Crystal record: Na3LiC2O6 (Cm)

This crystal was modelled from Na2CO3 (C2/m) by replacing 25% of the Na by Li in an ordered pattern.

How was it computed?
Structure relaxed by PBEsol in the program VASP. Also run on that structure: r2SCAN+D3(BJ) (GPAW). Relaxed separately: the machine-learned potential MACE-MPA-0.

Computing times, on virtual CPUs of a shared server
Method | k-points | One run
PBEsol (VASP) | 5×5×4 | not given
r2SCAN+D3(BJ) (GPAW) | 5×5×4 | 5.8 min on 6 CPUs
MACE-MPA-0 | n/a | under 1 s on 1 CPU
One run is the wall time to compute the 12-atom cell from scratch, at fixed geometry with those k-points, plus any analysis of its bands, orbitals and charges, which differs between methods.

A machine-learned potential finds that this structure, once disturbed, distorts and gains at least 35 meV per atom. The formation energy's elemental references include diamond-cubic C.

Where are the atoms?
The crystal is monoclinic (Cm). Its primitive cell in extended XYZ format, in Å:
12
Lattice="4.6079 -2.5539 0.1115 4.6079 2.5539 0.1115 -1.2644 0 5.8164" pbc="T T T"
C 1.983 0 4.415
C 5.824 0 1.54
O 0.769 0 4.86
O 5.227 1.117 1.771
O 2.575 1.131 4.192
O 5.227 -1.117 1.771
O 2.575 -1.131 4.192
O 7.05 0 1.065
Li 5.797 0 4.792
Na 2.662 0 1.574
Na 0.057 0 0.007
Na -0.623 0 2.926

What does the calculation predict?
Band gap (eV): PBEsol gives 3.90, r2SCAN+D3(BJ) gives 4.62
Formation energy (eV/atom): PBEsol gives −1.790, MACE-MPA-0 gives −1.885
Volume per atom (Å³): PBEsol gives 11.47, MACE-MPA-0 gives 12.41
Harmonic-mean electron mass (m_e): PBEsol gives 0.670, r2SCAN+D3(BJ) gives 0.665
Mean electronic permittivity: PBEsol gives 2.36

In PBEsol the gap is direct; the valence edge is mainly O p; the conduction edge is mainly O s and Na s.

What is known of its stability?
At 0 K, PBEsol finds it unstable, with imaginary vibration at the zone centre (down to 131i cm⁻¹).